Hf3Ir2PdGaAl2 (Amm2)

This crystal was built from Ti3Ir2PdGaAl2 (Amm2) by replacing Ti by Hf.

r2SCAN: meta-GGA DFT (VASP), gave the structure
PBEsol: plane-wave DFT (GPAW), relaxed for itself
PET-MAD-S 1.6: machine-learned potential, relaxed for itself
LAK: meta-GGA DFT (VASP), relaxed for itself

Computing times, on virtual CPUs of a shared Intel Xeon server
Method | k-points | One run
r2SCAN (VASP) | 10×5×5 | not given
PBEsol (GPAW) | 10×5×5 | 1.9 min on 4 CPUs
MS-PBEl (VASP) | 10×5×5 | not given
LAK (VASP) | 10×5×5 | not given
PET-MAD-S 1.6 | n/a | under 1 s on 1 CPU
One run is the wall time to compute the 9-atom cell from scratch, at fixed geometry with those k-points, plus any analysis of its bands, orbitals and charges, which differs between methods.

Optical values are for the mean permittivity over polarisations, from direct transitions, broadened by 0.1 eV or more, and lack excitons, local fields and phonons. They have a k-mesh of their own (14×8×8), which can leave them a few per cent off. Free electrons have Gaussian fillings of 0.2 eV here, and an assumed damping of 0.1 eV. In tests on known metals, the reflectance of orange or red light was typically 5 points off, but up to 30 in coloured ones such as copper and gold. In tests on known crystals, the index and extinction at 193 nm were typically 0.1 off, and at times 0.6. The density of states is a broadened average over interpolated bands, and can be 20% or more from the value at the Fermi level itself. A review of the runs doubts the refractive index at 589 nm from r2SCAN (VASP), PBEsol (GPAW) and MS-PBEl (VASP), as the k-mesh, or the interpolation on it, may be too coarse.

The crystal is orthorhombic, Amm2 (No. 38), with a = 3.337 Å, b = 12.508 Å, c = 7.293 Å. Its sites are Al 4e (1/2, 0.3677, 0.239); Hf 2a (0, 0, 0.008), 4d (0, 0.1997, 0.403); Ga 2b (1/2, 0, 0.334); Pd 2a (0, 0, 0.604); Ir 4e (1/2, 0.1688, 0.101).

Property | r2SCAN | PBEsol | PET-MAD-S 1.6 | LAK
Formation energy (eV/atom) | −0.965 | −0.871 | −0.934 | −0.949
Volume per atom (Å³) | 16.91 | 16.77 | 16.79 | 17.25
Reflectance at 589 nm (%) | 53.5 | 51.9 | n/a | 53.7
Refractive index at 589 nm | 3.71 | 3.49 | n/a | 3.66
Extinction coefficient at 193 nm | 2.53 | 2.32 | n/a | 2.46
Bulk modulus (GPa) | n/a | n/a | 166 | n/a
Density of states at E_F (states/eV per atom) | 0.40 | 0.44 | n/a | 0.19

It has no band gap in r2SCAN.

At 0 K, PET-MAD-S 1.6 finds no imaginary vibration in a supercell of 36 atoms.